Magnetic moments of AuFeF4 (I4/mcm)

The starting structure is that of AgAuF4 (I4/mcm), with Ag replaced by Fe.

VASP relaxed the atoms and the lattice in PBE+U, with PBE PAW potentials (F, Fe_pv, Au), a 520 eV cutoff, Gaussian smearing of 0.05 eV, U = 5.3 eV on Fe d and 6×6×6 k-points along the computed cell's own vectors. r2SCAN was run once at that geometry, with no U, from the same starting spins. The spins are collinear and spin–orbit coupling is left out, so no moment has an orbital part. An atom's moment is the part within a sphere round it, so the atoms' moments needn't add up to the cell's. In a test, such moments on V to Ni lay typically 0.2 to 0.4 μB from measured ordered moments. In a test, a search of spin orders like the one below ended with antiparallel spins for three in four known antiferromagnets, and with parallel ones for seven in eight ferromagnets.

Computing times, on virtual CPUs of a shared Intel Xeon server
Method | k-points | Work | Runs | Total CPU time
PBE+U (VASP) | 6×6×6 | 1 cell of 12 atoms, relaxed | 12 | 5.9 h
r2SCAN (VASP) | 6×6×6 | 1 cell of 12 atoms, fixed geometry | 1 | 2 h
A total includes any relaxation, mostly from another method's geometry, and further runs for band edges, spin states, other properties or references, whose cells and meshes can differ.

A machine-learned potential finds that the relaxed structure, once disturbed, distorts and gains about 185 meV per atom or more. The atoms moved far, or the cell changed much in shape, as it relaxed. So its bonds may not be those of the starting structure. The PBE+U formation energy is against the pure elements, each relaxed by the same method but with no U on Fe. It includes the fitted corrections of Wang et al. (2021) that the Materials Project uses: −0.462 eV for each F and −2.256 eV for each Fe. In a test on known compounds, such values lay typically 0.05 eV per atom from measured enthalpies, and over 0.18 in one case of ten. It doesn't show whether the crystal is stable against other compounds.

The crystal is tetragonal (I4/mcm). Its 12-atom cell in fractional coordinates:
a, b, c = 7.12, 7.12, 7.12 Å; α, β, γ = 139.59°, 139.59°, 58.48°
F 0.6503 0.1503 0.1213
F 0.971 0.471 0.1213
F 0.3497 0.8497 0.8787
F 0.8497 0.971 0.5
F 0.029 0.529 0.8787
F 0.529 0.6503 0.5
F 0.1503 0.029 0.5
F 0.471 0.3497 0.5
Fe 0.75 0.75 0
Fe 0.25 0.25 0
Au 0 0.5 0.5
Au 0.5 0 0.5

Spin moments in μB, in the same order of atoms:
PBE+U: 0.00 0.00 0.00 0.00 0.00 0.00 0.00 0.00 4.39 −4.39 0.00 0.00
r2SCAN: 0.00 0.00 0.00 0.00 0.00 0.00 0.00 0.00 4.23 −4.23 0.00 0.00

Net spin moment of the 12-atom cell: PBE+U gives 0.00 μB, r2SCAN gives 0.00 μB
Formation energy: PBE+U gives −1.765 eV/atom
Volume: PBE+U gives 12.53 Å³ per atom

In PBE+U the state given has antiparallel spins that cancel, and a gap at the computed k-points. Its spins started with sizes of 5 μB on Fe. The crystal was first relaxed from a start with parallel spins, and two other patterns of signs were then tried at that geometry. The lower lay 35 meV per atom of Fe below the first state, so it was relaxed in its turn and is the one given. The first had parallel spins, with a net moment of 10.00 μB for this cell. An order that wasn't tried may lie lower. The relaxation kept the symmetry of the atoms and their starting spins. Any distortions of under 0.02 Å were then averaged out.